TiSn3S4TeSe3 (R3m)

This crystal was built from TiSn3S4Te4 (R3m; itself made from SnS2 by substitution) by replacing 75% of the Te by Se in an ordered pattern.

The geometry is from PBEsol (GPAW, 550 eV cutoff) under symmetry constraints. Single-point runs followed with r2SCAN (VASP). Values from the machine-learned potential PET-OMat-S follow a separate relaxation.

Computing times, on virtual CPUs of a shared server
Method | k-points | One run
PBEsol (GPAW) | 5×5×5 | 2.8 min on 4 CPUs
r2SCAN (VASP) | 5×5×5 | not given
HSEsol (VASP) | 3×3×3 | not given
PET-OMat-S | n/a | under 1 s on 1 CPU
One run is the wall time to compute the 12-atom cell from scratch, at fixed geometry with those k-points, plus any analysis of its bands, orbitals and charges, which differs between methods.

The density of states is a broadened average over interpolated bands, and can be 20% or more from the value at the Fermi level itself. The formation energy's elemental references include the S8 molecule.

data_TiSn3S4TeSe3
_symmetry_space_group_name_H-M 'R3m'
_symmetry_Int_Tables_number 160
_cell_length_a 7.61
_cell_length_b 7.61
_cell_length_c 17.596
_cell_angle_alpha 90
_cell_angle_beta 90
_cell_angle_gamma 120
loop_
_atom_site_label
_atom_site_fract_x
_atom_site_fract_y
_atom_site_fract_z
S1 0.0216 0.5108 0.1212
S2 0 0 0.6238
Ti1 0 0 0.3865
Sn1 0.171 0.3419 0.2089
Se1 0.3256 0.1628 0.2992
Te1 0 0 0.1018

Property | PBEsol | PET-OMat-S | r2SCAN
Formation energy (eV/atom) | −0.528 | −0.504 | n/a
Volume per atom (Å³) | 24.52 | 26.10 | n/a
Bulk modulus (GPa) | n/a | 35 | n/a
Density of states within 0.4 eV of E_F (states/eV per atom) | 0.33 | n/a | 0.24

It has no band gap in PBEsol.

At 0 K, PET-OMat-S finds no imaginary vibration at the zone centre.